Relaxed structures: ZrSiO4

In ZrSiO4, one Zr atom in 8 was replaced by Y, Hf or Ta. All runs used one cell of 48 atoms, in which the atoms and the lattice relaxed.

ZrSiO4 (I41/amd), relaxed in vdW-DF3-opt1 (Quantum ESPRESSO):
{"group": "I4_1/amd", "origin": 2, "cell": {"a": 6.623, "c": 6.005}, "sites": [["O", "16h", 0, 0.0653, 0.6944], ["Si", "4a", 0, 0.25, 0.875], ["Zr", "4b", 0, 0.25, 0.375]]}

Y substituting for Zr in ZrSiO4 (I41/amd), 1 in 8, relaxed in r2SCAN (our DFT code):
{"group": "I-42m", "cell": {"a": 9.423, "c": 12.02}, "sites": [["O", "8i", 0.0927, 0.0927, 0.1596], ["O", "8i", 0.095, 0.095, 0.6681], ["O", "8i", 0.1543, 0.1543, 0.9616], ["O", "8i", 0.1651, 0.1651, 0.4662], ["O", "16j", 0.0907, 0.4076, 0.0896], ["O", "16j", 0.1575, 0.3419, 0.2853], ["Si", "4c", 0, 0.5, 0], ["Si", "4e", 0, 0, 0.248], ["Si", "8i", 0.2471, 0.2471, 0.8741], ["Y", "2b", 0, 0, 0.5], ["Zr", "2a", 0, 0, 0], ["Zr", "4d", 0, 0.5, 0.25], ["Zr", "8i", 0.2495, 0.2495, 0.6242]]}

Y substituting for Zr in ZrSiO4 (I41/amd), 1 in 8, relaxed in PBEsol (our DFT code):
{"group": "I-42m", "cell": {"a": 9.412, "c": 11.994}, "sites": [["O", "8i", 0.0929, 0.0929, 0.1586], ["O", "8i", 0.0953, 0.0953, 0.6673], ["O", "8i", 0.1543, 0.1543, 0.9627], ["O", "8i", 0.1647, 0.1647, 0.4672], ["O", "16j", 0.0908, 0.4074, 0.0905], ["O", "16j", 0.1571, 0.3419, 0.2844], ["Si", "4c", 0, 0.5, 0], ["Si", "4e", 0, 0, 0.248], ["Si", "8i", 0.2472, 0.2472, 0.8742], ["Y", "2b", 0, 0, 0.5], ["Zr", "2a", 0, 0, 0], ["Zr", "4d", 0, 0.5, 0.25], ["Zr", "8i", 0.2496, 0.2496, 0.6243]]}

Hf substituting for Zr in ZrSiO4 (I41/amd), 1 in 8, relaxed in r2SCAN (our DFT code):
{"group": "I-42m", "cell": {"a": 9.36, "c": 11.973}, "sites": [["Hf", "2b", 0, 0, 0.5], ["O", "8i", 0.0918, 0.0918, 0.6598], ["O", "8i", 0.092, 0.092, 0.1605], ["O", "8i", 0.1571, 0.1571, 0.4644], ["O", "8i", 0.1584, 0.1584, 0.9647], ["O", "16j", 0.092, 0.4079, 0.5895], ["O", "16j", 0.1579, 0.3419, 0.2855], ["Si", "4c", 0, 0.5, 0], ["Si", "4e", 0, 0, 0.2502], ["Si", "8i", 0.2494, 0.2494, 0.3752], ["Zr", "2a", 0, 0, 0], ["Zr", "4d", 0, 0.5, 0.25], ["Zr", "8i", 0.2498, 0.2498, 0.6251]]}

Hf substituting for Zr in ZrSiO4 (I41/amd), 1 in 8, relaxed in PBEsol (our DFT code):
{"group": "I-42m", "cell": {"a": 9.351, "c": 11.951}, "sites": [["Hf", "2b", 0, 0, 0.5], ["O", "8i", 0.092, 0.092, 0.6589], ["O", "8i", 0.0921, 0.0921, 0.1595], ["O", "8i", 0.1571, 0.1571, 0.4654], ["O", "8i", 0.1582, 0.1582, 0.9657], ["O", "16j", 0.0922, 0.4077, 0.5905], ["O", "16j", 0.1578, 0.3421, 0.2845], ["Si", "4c", 0, 0.5, 0], ["Si", "4e", 0, 0, 0.2502], ["Si", "8i", 0.2495, 0.2495, 0.3752], ["Zr", "2a", 0, 0, 0], ["Zr", "4d", 0, 0.5, 0.25], ["Zr", "8i", 0.2499, 0.2499, 0.6251]]}

Hf substituting for Zr in ZrSiO4 (I41/amd), 1 in 8, relaxed in vdW-DF3-opt1 (Quantum ESPRESSO):
{"group": "I-42m", "cell": {"a": 9.359, "c": 12.006}, "sites": [["Hf", "2b", 0, 0, 0.5], ["O", "8i", 0.092, 0.092, 0.6589], ["O", "8i", 0.0923, 0.0923, 0.1598], ["O", "8i", 0.1567, 0.1567, 0.4651], ["O", "8i", 0.1581, 0.1581, 0.9655], ["O", "16j", 0.0923, 0.4076, 0.5903], ["O", "16j", 0.1576, 0.3423, 0.2848], ["Si", "4c", 0, 0.5, 0], ["Si", "4e", 0, 0, 0.2502], ["Si", "8i", 0.2495, 0.2495, 0.3752], ["Zr", "2a", 0, 0, 0], ["Zr", "4d", 0, 0.5, 0.25], ["Zr", "8i", 0.2498, 0.2498, 0.6251]]}

Ta substituting for Zr in ZrSiO4 (I41/amd), 1 in 8, spin-polarized, relaxed in r2SCAN (our DFT code):
{"group": "I-42m", "cell": {"a": 9.363, "c": 11.941}, "sites": [["O", "8i", 0.0901, 0.0901, 0.6556], ["O", "8i", 0.0919, 0.0919, 0.1618], ["O", "8i", 0.1576, 0.1576, 0.464], ["O", "8i", 0.1581, 0.1581, 0.965], ["O", "16j", 0.0919, 0.408, 0.0897], ["O", "16j", 0.1567, 0.3403, 0.7849], ["Si", "4c", 0, 0.5, 0], ["Si", "4e", 0, 0, 0.2515], ["Si", "8i", 0.2497, 0.2497, 0.375], ["Ta", "2b", 0, 0, 0.5], ["Zr", "2a", 0, 0, 0], ["Zr", "4d", 0, 0.5, 0.25], ["Zr", "8i", 0.2496, 0.2496, 0.6242]]}

Ta substituting for Zr in ZrSiO4 (I41/amd), 1 in 8, spin-polarized, relaxed in PBEsol (our DFT code):
{"group": "I-42m", "cell": {"a": 9.353, "c": 11.917}, "sites": [["O", "8i", 0.0902, 0.0902, 0.6545], ["O", "8i", 0.092, 0.092, 0.1608], ["O", "8i", 0.1569, 0.1569, 0.4651], ["O", "8i", 0.1583, 0.1583, 0.9661], ["O", "16j", 0.092, 0.4078, 0.0907], ["O", "16j", 0.1567, 0.3406, 0.784], ["Si", "4c", 0, 0.5, 0], ["Si", "4e", 0, 0, 0.2514], ["Si", "8i", 0.2494, 0.2494, 0.3752], ["Ta", "2b", 0, 0, 0.5], ["Zr", "2a", 0, 0, 0], ["Zr", "4d", 0, 0.5, 0.25], ["Zr", "8i", 0.2498, 0.2498, 0.6243]]}
